Relaxed structures: YbRhIn5

In YbRhIn5, one Yb atom in 4 was replaced by Ca, La or Ta. All runs used one cell of 28 atoms, in which the atoms and the lattice relaxed.

YbRhIn5 (P4/mmm), relaxed in r2SCAN (our DFT code):
{"group": "P4/mmm", "cell": {"a": 4.621, "c": 7.452}, "sites": [["In", "1c", 0.5, 0.5, 0], ["In", "4i", 0, 0.5, 0.3001], ["Rh", "1b", 0, 0, 0.5], ["Yb", "1a", 0, 0, 0]]}

YbRhIn5 (P4/mmm), relaxed in PBEsol (our DFT code):
{"group": "P4/mmm", "cell": {"a": 4.584, "c": 7.388}, "sites": [["In", "1c", 0.5, 0.5, 0], ["In", "4i", 0, 0.5, 0.2988], ["Rh", "1b", 0, 0, 0.5], ["Yb", "1a", 0, 0, 0]]}

YbRhIn5 (P4/mmm), relaxed in optPBE-vdW (VASP):
{"group": "P4/mmm", "cell": {"a": 4.706, "c": 7.555}, "sites": [["In", "1c", 0.5, 0.5, 0], ["In", "4i", 0, 0.5, 0.2996], ["Rh", "1b", 0, 0, 0.5], ["Yb", "1a", 0, 0, 0]]}

YbRhIn5 (P4/mmm), relaxed in HSE06 (our DFT code):
{"group": "P4/mmm", "cell": {"a": 4.639, "c": 7.52}, "sites": [["In", "1c", 0.5, 0.5, 0], ["In", "4i", 0, 0.5, 0.3027], ["Rh", "1b", 0, 0, 0.5], ["Yb", "1a", 0, 0, 0]]}

Ca substituting for Yb in YbRhIn5 (P4/mmm), 1 in 4, relaxed in r2SCAN (our DFT code):
{"group": "I4/mmm", "cell": {"a": 9.258, "c": 14.934}, "sites": [["Ca", "2a", 0, 0, 0], ["In", "8h", 0.2491, 0.2491, 0.5], ["In", "16n", 0, 0.2499, 0.3501], ["In", "16n", 0, 0.2506, 0.1508], ["Rh", "4d", 0, 0.5, 0.25], ["Rh", "4e", 0, 0, 0.2501], ["Yb", "2b", 0, 0, 0.5], ["Yb", "4c", 0, 0.5, 0]]}

Ca substituting for Yb in YbRhIn5 (P4/mmm), 1 in 4, relaxed in PBEsol (our DFT code):
{"group": "I4/mmm", "cell": {"a": 9.183, "c": 14.806}, "sites": [["Ca", "2a", 0, 0, 0], ["In", "8h", 0.2491, 0.2491, 0.5], ["In", "16n", 0, 0.2499, 0.3507], ["In", "16n", 0, 0.2506, 0.1501], ["Rh", "4d", 0, 0.5, 0.25], ["Rh", "4e", 0, 0, 0.25], ["Yb", "2b", 0, 0, 0.5], ["Yb", "4c", 0, 0.5, 0]]}

Ca substituting for Yb in YbRhIn5 (P4/mmm), 1 in 4, relaxed in optPBE-vdW (VASP):
{"group": "I4/mmm", "cell": {"a": 9.421, "c": 15.145}, "sites": [["Ca", "2a", 0, 0, 0], ["In", "8h", 0.2491, 0.2491, 0.5], ["In", "16n", 0, 0.2499, 0.3504], ["In", "16n", 0, 0.2506, 0.1506], ["Rh", "4d", 0, 0.5, 0.25], ["Rh", "4e", 0, 0, 0.2503], ["Yb", "2b", 0, 0, 0.5], ["Yb", "4c", 0, 0.5, 0]]}

Ca substituting for Yb in YbRhIn5 (P4/mmm), 1 in 4, relaxed in HSE06 (our DFT code):
{"group": "I4/mmm", "cell": {"a": 9.288, "c": 15.043}, "sites": [["Ca", "2a", 0, 0, 0], ["In", "8h", 0.2496, 0.2496, 0.5], ["In", "16n", 0, 0.25, 0.3488], ["In", "16n", 0, 0.2502, 0.1516], ["Rh", "4d", 0, 0.5, 0.25], ["Rh", "4e", 0, 0, 0.2499], ["Yb", "2b", 0, 0, 0.5], ["Yb", "4c", 0, 0.5, 0]]}

La substituting for Yb in YbRhIn5 (P4/mmm), 1 in 4, relaxed in r2SCAN (our DFT code):
{"group": "I4/mmm", "cell": {"a": 9.279, "c": 15.028}, "sites": [["In", "8h", 0.2458, 0.2458, 0.5], ["In", "16n", 0, 0.2485, 0.3497], ["In", "16n", 0, 0.2533, 0.1522], ["La", "2a", 0, 0, 0], ["Rh", "4d", 0, 0.5, 0.25], ["Rh", "4e", 0, 0, 0.2484], ["Yb", "2b", 0, 0, 0.5], ["Yb", "4c", 0, 0.5, 0]]}

La substituting for Yb in YbRhIn5 (P4/mmm), 1 in 4, relaxed in PBEsol (our DFT code):
{"group": "I4/mmm", "cell": {"a": 9.203, "c": 14.885}, "sites": [["In", "8h", 0.2461, 0.2461, 0.5], ["In", "16n", 0, 0.2487, 0.3503], ["In", "16n", 0, 0.2531, 0.1514], ["La", "2a", 0, 0, 0], ["Rh", "4d", 0, 0.5, 0.25], ["Rh", "4e", 0, 0, 0.2484], ["Yb", "2b", 0, 0, 0.5], ["Yb", "4c", 0, 0.5, 0]]}

La substituting for Yb in YbRhIn5 (P4/mmm), 1 in 4, relaxed in optPBE-vdW (VASP):
{"group": "I4/mmm", "cell": {"a": 9.427, "c": 15.262}, "sites": [["In", "8h", 0.246, 0.246, 0.5], ["In", "16n", 0, 0.2485, 0.3499], ["In", "16n", 0, 0.2533, 0.1519], ["La", "2a", 0, 0, 0], ["Rh", "4d", 0, 0.5, 0.25], ["Rh", "4e", 0, 0, 0.2483], ["Yb", "2b", 0, 0, 0.5], ["Yb", "4c", 0, 0.5, 0]]}

La substituting for Yb in YbRhIn5 (P4/mmm), 1 in 4, relaxed in HSE06 (our DFT code):
{"group": "I4/mmm", "cell": {"a": 9.298, "c": 15.129}, "sites": [["In", "8h", 0.2464, 0.2464, 0.5], ["In", "16n", 0, 0.2487, 0.3486], ["In", "16n", 0, 0.2527, 0.1528], ["La", "2a", 0, 0, 0], ["Rh", "4d", 0, 0.5, 0.25], ["Rh", "4e", 0, 0, 0.2484], ["Yb", "2b", 0, 0, 0.5], ["Yb", "4c", 0, 0.5, 0]]}

Ta substituting for Yb in YbRhIn5 (P4/mmm), 1 in 4, relaxed in r2SCAN (our DFT code):
{"group": "I4/mmm", "cell": {"a": 9.184, "c": 14.724}, "sites": [["In", "8h", 0.2467, 0.2467, 0], ["In", "16n", 0, 0.2446, 0.1474], ["In", "16n", 0, 0.2527, 0.35], ["Rh", "4d", 0, 0.5, 0.25], ["Rh", "4e", 0, 0, 0.253], ["Ta", "2a", 0, 0, 0], ["Yb", "2b", 0, 0, 0.5], ["Yb", "4c", 0, 0.5, 0]]}

Ta substituting for Yb in YbRhIn5 (P4/mmm), 1 in 4, relaxed in PBEsol (our DFT code):
{"group": "I4/mmm", "cell": {"a": 9.113, "c": 14.613}, "sites": [["In", "8h", 0.2472, 0.2472, 0], ["In", "16n", 0, 0.2453, 0.147], ["In", "16n", 0, 0.2523, 0.3506], ["Rh", "4d", 0, 0.5, 0.25], ["Rh", "4e", 0, 0, 0.2523], ["Ta", "2a", 0, 0, 0], ["Yb", "2b", 0, 0, 0.5], ["Yb", "4c", 0, 0.5, 0]]}

Ta substituting for Yb in YbRhIn5 (P4/mmm), 1 in 4, relaxed in optPBE-vdW (VASP):
{"group": "I4/mmm", "cell": {"a": 9.345, "c": 14.898}, "sites": [["In", "8h", 0.2472, 0.2472, 0], ["In", "16n", 0, 0.2436, 0.147], ["In", "16n", 0, 0.2535, 0.3504], ["Rh", "4d", 0, 0.5, 0.25], ["Rh", "4e", 0, 0, 0.2551], ["Ta", "2a", 0, 0, 0], ["Yb", "2b", 0, 0, 0.5], ["Yb", "4c", 0, 0.5, 0]]}

Ta substituting for Yb in YbRhIn5 (P4/mmm), 1 in 4, relaxed in HSE06 (our DFT code):
{"group": "I4/mmm", "cell": {"a": 9.203, "c": 14.8}, "sites": [["In", "8h", 0.246, 0.246, 0], ["In", "16n", 0, 0.2438, 0.1477], ["In", "16n", 0, 0.2531, 0.3485], ["Rh", "4d", 0, 0.5, 0.25], ["Rh", "4e", 0, 0, 0.2531], ["Ta", "2a", 0, 0, 0], ["Yb", "2b", 0, 0, 0.5], ["Yb", "4c", 0, 0.5, 0]]}
